Relaxed structures: Cu2SiO4

Biaxial strain was applied to Cu2SiO4 in the (001) plane. Positive strain is tensile. Indices refer to the conventional cell of the ordered crystal (I41/amd). The atoms and the rest of the lattice relaxed, so that the only stress is the imposed one.

Cu2SiO4 (I41/amd), +0.8% biaxial strain in the (001) plane, spin-polarized, relaxed in PBE (VASP):
{"group": "I4_1/amd", "origin": 2, "cell": {"a": 5.435, "c": 10.823}, "sites": [["Cu", "8c", 0, 0, 0], ["O", "16h", 0, 0.0045, 0.7094], ["Si", "4b", 0, 0.25, 0.375]]}

Cu2SiO4 (I41/amd), +1.6% biaxial strain in the (001) plane, spin-polarized, relaxed in PBE (VASP):
{"group": "I4_1/amd", "origin": 2, "cell": {"a": 5.478, "c": 10.546}, "sites": [["Cu", "8c", 0, 0, 0], ["O", "16h", 0, 0.0042, 0.711], ["Si", "4b", 0, 0.25, 0.375]]}

Cu2SiO4 (I41/amd), +2.4% biaxial strain in the (001) plane, spin-polarized, relaxed in PBE (VASP):
{"group": "I4_1/amd", "origin": 2, "cell": {"a": 5.521, "c": 10.284}, "sites": [["Cu", "8c", 0, 0, 0], ["O", "16h", 0, 0.0039, 0.7127], ["Si", "4b", 0, 0.25, 0.375]]}

Cu2SiO4 (I41/amd), +2.4% biaxial strain in the (001) plane, other dimensions held, spin-polarized, relaxed in PBE (VASP):
{"group": "I4_1/amd", "origin": 2, "cell": {"a": 5.521, "c": 11.124}, "sites": [["Cu", "8c", 0, 0, 0], ["O", "16h", 0, 0.0058, 0.7059], ["Si", "4b", 0, 0.25, 0.375]]}
